Relaxed structures: Sr2ZrRuO6

The Zr and Ru atoms of Sr2ZrRuO6 were arranged in different patterns on the sites that they share. All patterns used one cell of 20 atoms with 4 of these sites, and the atoms and the lattice relaxed.

Sr2ZrRuO6 (P4/mcc), spin-polarized, unstable to distortion according to a learned potential, relaxed in PBE (VASP):
{"group": "P4/mcc", "cell": {"a": 5.701, "c": 8.205}, "sites": [["O", "2a", 0, 0, 0.25], ["O", "2c", 0.5, 0.5, 0.25], ["O", "8m", 0.2123, 0.2983, 0], ["Ru", "2d", 0.5, 0.5, 0], ["Sr", "4f", 0, 0.5, 0.25], ["Zr", "2b", 0, 0, 0]]}

Sr2ZrRuO6 (P4/mbm), spin-polarized, relaxed in PBE (VASP):
{"group": "P4/mbm", "cell": {"a": 5.675, "c": 8.234}, "sites": [["O", "4e", 0, 0, 0.2447], ["O", "4g", 0.2133, 0.2867, 0], ["O", "4h", 0.184, 0.684, 0.5], ["Ru", "2a", 0, 0, 0], ["Sr", "4f", 0, 0.5, 0.2406], ["Zr", "2b", 0, 0, 0.5]]}
